Computed properties of Nb2MoAl7Co (Cm)

Nb2MoAl7Co was modelled from W2MoAl8 (C2/m) by replacing 12.5% of the Al by Co in an ordered pattern, then replacing W by Nb.

Method
Structure relaxed by r2SCAN in a DFT program. Relaxed separately: the hybrid HSE06 and PBEsol.

Computing times, on virtual CPUs of a shared AMD EPYC server
Method | k-points | One run
r2SCAN | 9×9×3 | 97 s on 1 CPU
PBEsol | 9×9×3 | 68 s on 1 CPU
r2SCAN+rVV10 | 9×9×3 | 83 s on 1 CPU
HSE06 | 9×9×3 | 85 s on 6 CPUs
HISS | 9×9×3 | 82 s on 6 CPUs
One run is the wall time to compute the 11-atom cell from scratch, at fixed geometry with those k-points, plus any analysis of its bands, orbitals and charges, which differs between methods.

The properties listed below are for a state with no moment on Co. HSE06 tends to make a metal's bands too wide and its moments too large, so a GGA is often nearer to measurement. The density of states is a broadened average over interpolated bands, and can be 20% or more from the value at the Fermi level itself.

Structure
data_Nb2MoAl7Co
_symmetry_space_group_name_H-M 'Cm'
_symmetry_Int_Tables_number 8
_cell_length_a 9.275
_cell_length_b 3.702
_cell_length_c 9.979
_cell_angle_alpha 90
_cell_angle_beta 104.22
_cell_angle_gamma 90
loop_
_atom_site_label
_atom_site_fract_x
_atom_site_fract_y
_atom_site_fract_z
Co1 0.7849 0 0.7183
Al1 0.1994 0 0.2723
Al2 0.7325 0 0.0854
Al3 0.2695 0 0.902
Al4 0.6554 0 0.4592
Al5 0.3577 0 0.5564
Al6 0.5169 0 0.8175
Al7 0.4678 0 0.1782
Mo1 0.0029 0 0.0052
Nb1 0.9295 0 0.361
Nb2 0.0835 0 0.6445

Properties
Property | r2SCAN | HSE06 | PBEsol
Formation energy (eV/atom) | −0.293 | −0.270 | −0.276
Volume per atom (Å³) | 15.10 | 15.02 | 14.98
Bulk modulus (GPa) | 148 | n/a | 145
Density of states within 0.4 eV of E_F (states/eV per atom) | 0.40 | 0.27 | 0.46
Shear modulus (GPa) | 80 | n/a | 76
Debye temperature from elasticity (K) | 522 | n/a | 507

It has no band gap in r2SCAN, and the states at the Fermi level are mainly Nb d and Co d. It has none in HSE06 or HISS either.

Stability
At 0 K, PBEsol finds no imaginary vibration at the zone centre.